Computed properties of VCr2SiC4 (P3m1)

This crystal was built from TiMo2SiC4 (P3m1; itself made from SiC by substitution) by replacing Mo by Cr, then replacing Ti by V.

How was it computed?
r2SCAN: meta-GGA DFT (our DFT code), gave the structure
HSE06: hybrid DFT (our DFT code), relaxed for itself
PBEsol: plane-wave DFT (our DFT code), relaxed for itself

Computing times, on virtual CPUs of a shared AMD EPYC server
Method | k-points | One run
r2SCAN (our DFT code) | 14×14×4 | 68 s on 1 CPU
PBEsol (our DFT code) | 14×14×4 | 32 s on 1 CPU
TPSS (VASP) | 14×14×4 | not given
HSE06 (our DFT code) | 11×11×3 | 53 s on 4 CPUs
RPA@r2SCAN (VASP) | n/a | not given
One run is the wall time to compute the 8-atom cell from scratch, at fixed geometry with those k-points, plus any analysis of its bands, orbitals and charges, which differs between methods. The RPA's time for a cell covers about twenty starts of its program, on the primitive cell and several k-meshes, which count as one run.

The properties listed below are for a state with no moment on Cr. The formation energy's elemental references include diamond-cubic C. HSE06 tends to make a metal's bands too wide and its moments too large, so a GGA is often nearer to measurement. The density of states is a broadened average over interpolated bands, and can be 20% or more from the value at the Fermi level itself.

Where are the atoms?
data_VCr2SiC4
_symmetry_space_group_name_H-M 'P3m1'
_symmetry_Int_Tables_number 156
_cell_length_a 3.198
_cell_length_b 3.198
_cell_length_c 9.425
_cell_angle_alpha 90
_cell_angle_beta 90
_cell_angle_gamma 120
loop_
_atom_site_label
_atom_site_fract_x
_atom_site_fract_y
_atom_site_fract_z
C1 0 0 0.7438
C2 0.6667 0.3333 0.2278
C3 0.3333 0.6667 0.4776
C4 0.3333 0.6667 0.0096
Si1 0.3333 0.6667 0.6829
V1 0 0 0.9551
Cr1 0.6667 0.3333 0.4255
Cr2 0.3333 0.6667 0.2297

What does the calculation predict?
Property | r2SCAN | HSE06 | PBEsol
Formation energy (eV/atom) | 0.191 | 0.468 | 0.222
Volume per atom (Å³) | 10.43 | 10.20 | 10.26
Bulk modulus (GPa) | n/a | 233 | 223
Density of states at E_F (states/eV per atom) | 0.38 | 0.26 | 0.37
Shear modulus (GPa) | n/a | 83 | 67

It has no band gap in r2SCAN, and the states at the Fermi level are mainly Cr d and V d. It has none in HSE06 either. The machine-learned potential MACE-MPA-0 disagrees on the bulk modulus, giving 159 GPa.

What is known of its stability?
At 0 K, r2SCAN finds no imaginary vibration at the zone centre. In r2SCAN it is unstable against its elements. The RPA's numerical error is about 5 meV per atom in a crystal with a clear gap and 15 in one without, or at times three times that, so it doesn't resolve smaller differences. Its formation energies count from magnetic elements whose own energies can be 0.1 to 0.2 eV per atom off. In RPA@r2SCAN (VASP), at the r2SCAN geometry, this crystal's formation energy from the elements is 0.285 eV/atom.